Relaxed structures: Ti2InN

In Ti2InN, every N atom was replaced by C, O or P. Each began in the structure of Ti2InN, and the atoms and the lattice relaxed within its symmetry.

Ti2InN (P63/mmc), relaxed in optB86b-vdW (VASP):
{"group": "P6_3/mmc", "cell": {"a": 3.072, "c": 13.955}, "sites": [["In", "2c", "1/3", "2/3", 0.25], ["N", "2a", 0, 0, 0], ["Ti", "4f", "1/3", "2/3", 0.5797]]}

Ti2InC (P63/mmc), relaxed in HSE06 (our DFT code):
{"group": "P6_3/mmc", "cell": {"a": 3.115, "c": 14.115}, "sites": [["C", "2a", 0, 0, 0], ["In", "2c", "1/3", "2/3", 0.25], ["Ti", "4f", "1/3", "2/3", 0.5781]]}

Ti2InO (P63/mmc), relaxed in PBEsol (our DFT code):
{"group": "P6_3/mmc", "cell": {"a": 3.064, "c": 13.821}, "sites": [["In", "2c", "1/3", "2/3", 0.25], ["O", "2a", 0, 0, 0], ["Ti", "4f", "1/3", "2/3", 0.581]]}

Ti2InO (P63/mmc), relaxed in optB86b-vdW (VASP):
{"group": "P6_3/mmc", "cell": {"a": 3.076, "c": 13.963}, "sites": [["In", "2c", "1/3", "2/3", 0.25], ["O", "2a", 0, 0, 0], ["Ti", "4f", "1/3", "2/3", 0.5822]]}

Ti2InO (P63/mmc), relaxed in SG4 (VASP):
{"group": "P6_3/mmc", "cell": {"a": 3.061, "c": 13.891}, "sites": [["In", "2c", "1/3", "2/3", 0.25], ["O", "2a", 0, 0, 0], ["Ti", "4f", "1/3", "2/3", 0.5814]]}

Ti2InO (P63/mmc), relaxed in HSE06 (our DFT code):
{"group": "P6_3/mmc", "cell": {"a": 3.015, "c": 14.291}, "sites": [["In", "2c", "1/3", "2/3", 0.25], ["O", "2a", 0, 0, 0], ["Ti", "4f", "1/3", "2/3", 0.5846]]}

Ti2InP (P63/mmc), relaxed in r2SCAN (our DFT code):
{"group": "P6_3/mmc", "cell": {"a": 3.411, "c": 14.383}, "sites": [["In", "2c", "1/3", "2/3", 0.25], ["P", "2a", 0, 0, 0], ["Ti", "4f", "1/3", "2/3", 0.5939]]}

Ti2InP (P63/mmc), relaxed in PBEsol (our DFT code):
{"group": "P6_3/mmc", "cell": {"a": 3.376, "c": 14.283}, "sites": [["In", "2c", "1/3", "2/3", 0.25], ["P", "2a", 0, 0, 0], ["Ti", "4f", "1/3", "2/3", 0.5941]]}

Ti2InP (P63/mmc), relaxed in HSE06 (our DFT code):
{"group": "P6_3/mmc", "cell": {"a": 3.381, "c": 14.407}, "sites": [["In", "2c", "1/3", "2/3", 0.25], ["P", "2a", 0, 0, 0], ["Ti", "4f", "1/3", "2/3", 0.5933]]}
